Trigonal Ge2Sn4Se5Te from first principles

Ge2Sn4Se5Te was modelled from Pb2Sn4Se5Te (P3m1; itself made from PbSn2Se3 by substitution) by replacing Pb by Ge.

How was it computed?
Structure relaxed by r2SCAN in the program VASP. Also run on that structure: G0W0@HSE06 (VASP). Relaxed separately: PBEsol (VASP).

Computing times, on virtual CPUs of a shared AMD EPYC server
Method | k-points | One run
r2SCAN (VASP) | 8×8×2 | not given
r2SCAN (GPAW) | 8×8×2 | 25 min on 8 CPUs
PBEsol (VASP) | 8×8×2 | not given
LAK (VASP) | 8×8×2 | not given
v2-sregTM (VASP) | 8×8×2 | not given
HSE06 (VASP) | 8×8×2 | not given
G0W0@HSE06 (VASP) | 4×4×1 | not given
One run is the wall time to compute the 12-atom cell from scratch, at fixed geometry with those k-points, plus any analysis of its bands, orbitals and charges, which differs between methods. HSE06 (VASP) takes its exact exchange from every second k-point along each axis.

The G0W0@HSE06 gap is rough, as its basis and k-mesh aren't fully converged. Spin-orbit coupling is left out of the properties listed below, though the crystal holds Te.

Where are the atoms?
The crystal is trigonal, P3m1 (No. 156), with a = 4.170 Å, c = 21.688 Å. Its sites are Se 1c (2/3, 1/3, 0.0903), 1a (0, 0, 0.4320), 1b (1/3, 2/3, 0.2613), 1c (2/3, 1/3, 0.5817), 1b (1/3, 2/3, 0.7524); Sn 1c (2/3, 1/3, 0.3308), 1a (0, 0, 0.1594), 1c (2/3, 1/3, 0.8213), 1a (0, 0, 0.6506); Te 1a (0, 0, 0.9304); Ge 1b (1/3, 2/3, 0.9994), 1b (1/3, 2/3, 0.4904).

What does the calculation predict?
Band gap (eV): r2SCAN gives 0.39, G0W0@HSE06 gives 0.49
Formation energy (eV/atom): r2SCAN gives −0.297, PBEsol gives −0.344
Volume per atom (Å³): r2SCAN gives 27.22, PBEsol gives 25.48

In r2SCAN the gap is direct.

What is known of its stability?
At 0 K, the machine-learned potential PET-OMAD-S finds no imaginary vibration in a supercell of 48 atoms.